Ti5MoZn4 (P4/mmm)

The starting structure is a calculated one from the Alexandria database (agm003638522).

Structure relaxed by r2SCAN in our DFT code. Also run on that structure: the hybrid HSE06 (our DFT code). Relaxed separately: PBEsol (our DFT code) and the machine-learned potential SevenNet-l3i5.

Computing times, on virtual CPUs of a shared AMD EPYC server
Method | k-points | One run
r2SCAN (our DFT code) | 10×10×2 | 45 s on 1 CPU
r2SCAN (VASP) | 10×10×2 | not given
PBEsol (our DFT code) | 10×10×2 | 40 s on 1 CPU
r2SCAN (our DFT code, second run) | 10×10×2 | 38 s on 1 CPU
HSE06 (our DFT code) | 10×10×2 | 60 s on 6 CPUs
HISS (our DFT code) | 10×10×2 | 64 s on 6 CPUs
SevenNet-l3i5 | n/a | under 1 s on 1 CPU
One run is the wall time to compute the 10-atom cell from scratch, at fixed geometry with those k-points, plus any analysis of its bands, orbitals and charges, which differs between methods.

HSE06 tends to make a metal's bands too wide and its moments too large, so a GGA is often nearer to measurement. The density of states is a broadened average over interpolated bands, and can be 20% or more from the value at the Fermi level itself.

The crystal is tetragonal (P4/mmm). Its primitive cell in POSCAR format:
Ti5MoZn4
1.0
3.175 0 0
0 3.175 0
0 0 15.3128
Ti Zn Mo
5 4 1
Direct
0 0 0
0 0 0.1998
0 0 0.8002
0 0 0.4042
0 0 0.5958
0.5 0.5 0.0994
0.5 0.5 0.9006
0.5 0.5 0.3002
0.5 0.5 0.6998
0.5 0.5 0.5

Property | r2SCAN | HSE06 | PBEsol | SevenNet-l3i5
Formation energy (eV/atom) | −0.226 | n/a | −0.214 | −0.227
Volume per atom (Å³) | 15.44 | n/a | 15.07 | 15.73
Bulk modulus (GPa) | n/a | n/a | 134 | 117
Density of states at E_F (states/eV per atom) | 0.66 | 0.49 | 0.70 | n/a
Shear modulus (GPa) | n/a | n/a | 55 | 29
Debye temperature from elasticity (K) | n/a | n/a | 391 | 288

It has no band gap in r2SCAN, and the states at the Fermi level are mainly Ti d. It has none in HSE06 or HISS either.

At 0 K, PBEsol finds no imaginary vibration at the zone centre, though SevenNet-l3i5 finds it unstable, with imaginary vibration in a supercell of 40 atoms (down to 30i cm⁻¹).